Relaxed structures: SnGeIn4Se8

In SnGeIn4Se8, every In atom was replaced by Sc, Ga or Bi. Each began in the structure of SnGeIn4Se8, and the atoms and the lattice relaxed within its symmetry.

SnGeIn4Se8 (R3m), relaxed in r2SCAN-L (VASP):
{"group": "R3m", "cell": {"a": 8.156, "c": 20.629}, "sites": [["Ge", "3a", 0, 0, 0.2429], ["In", "3a", 0, 0, 0.0001], ["In", "9b", 0.0058, 0.5029, 0.1219], ["Se", "3a", 0, 0, 0.3852], ["Se", "3a", 0, 0, 0.8631], ["Se", "9b", 0.0209, 0.5104, 0.3765], ["Se", "9b", 0.1681, 0.3363, 0.1947], ["Sn", "3a", 0, 0, 0.6156]]}

SnGeBi4Se8 (R3m), relaxed in r2SCAN (VASP):
{"group": "R3m", "cell": {"a": 8.461, "c": 21.66}, "sites": [["Bi", "3a", 0, 0, 0.9969], ["Bi", "9b", 0.0085, 0.5043, 0.1228], ["Ge", "3a", 0, 0, 0.2398], ["Se", "3a", 0, 0, 0.3804], ["Se", "3a", 0, 0, 0.8654], ["Se", "9b", 0.0019, 0.501, 0.8654], ["Se", "9b", 0.0271, 0.5136, 0.3733], ["Sn", "3a", 0, 0, 0.6194]]}

SnGeBi4Se8 (R3m), relaxed in r2SCAN-L (VASP):
{"group": "R3m", "cell": {"a": 8.48, "c": 21.76}, "sites": [["Bi", "3a", 0, 0, 0.9968], ["Bi", "9b", 0.0083, 0.5041, 0.1228], ["Ge", "3a", 0, 0, 0.2394], ["Se", "3a", 0, 0, 0.3812], ["Se", "3a", 0, 0, 0.8657], ["Se", "9b", 0.0009, 0.5004, 0.865], ["Se", "9b", 0.0271, 0.5135, 0.3734], ["Sn", "3a", 0, 0, 0.6199]]}

SnGeGa4Se8 (R3m), held on the lattice of SnGeIn4Se8, relaxed in PBEsol (VASP):
{"group": "R3m", "cell": {"a": 8.176, "c": 19.755}, "sites": [["Ga", "3a", 0, 0, 0.0028], ["Ga", "9b", 0.1709, 0.3417, 0.2121], ["Ge", "3a", 0, 0, 0.7568], ["Se", "3a", 0, 0, 0.1394], ["Se", "3a", 0, 0, 0.6163], ["Se", "9b", 0.019, 0.5095, 0.1394], ["Se", "9b", 0.1725, 0.345, 0.9545], ["Sn", "3a", 0, 0, 0.3803]]}
